Relaxed structures: NbCo3

In NbCo3, one Nb atom in 8 was replaced by Sc, Zr or Ta. All runs used one cell of 32 atoms, in which the atoms and the lattice relaxed.

Zr substituting for Nb in NbCo3 (Pm-3m), 1 in 8, relaxed in PBEsol (VASP):
{"group": "Pm-3m", "cell": {"a": 7.185}, "sites": [["Co", "12i", 0, 0.2536, 0.2536], ["Co", "12j", 0.2505, 0.2505, 0.5], ["Nb", "1b", 0.5, 0.5, 0.5], ["Nb", "3c", 0, 0.5, 0.5], ["Nb", "3d", 0, 0, 0.5], ["Zr", "1a", 0, 0, 0]]}

Ta substituting for Nb in NbCo3 (Pm-3m), 1 in 8, relaxed in PBEsol (VASP):
{"group": "Pm-3m", "cell": {"a": 7.167}, "sites": [["Co", "12i", 0, 0.2502, 0.2502], ["Co", "12j", 0.25, 0.25, 0.5], ["Nb", "1b", 0.5, 0.5, 0.5], ["Nb", "3c", 0, 0.5, 0.5], ["Nb", "3d", 0, 0, 0.5], ["Ta", "1a", 0, 0, 0]]}
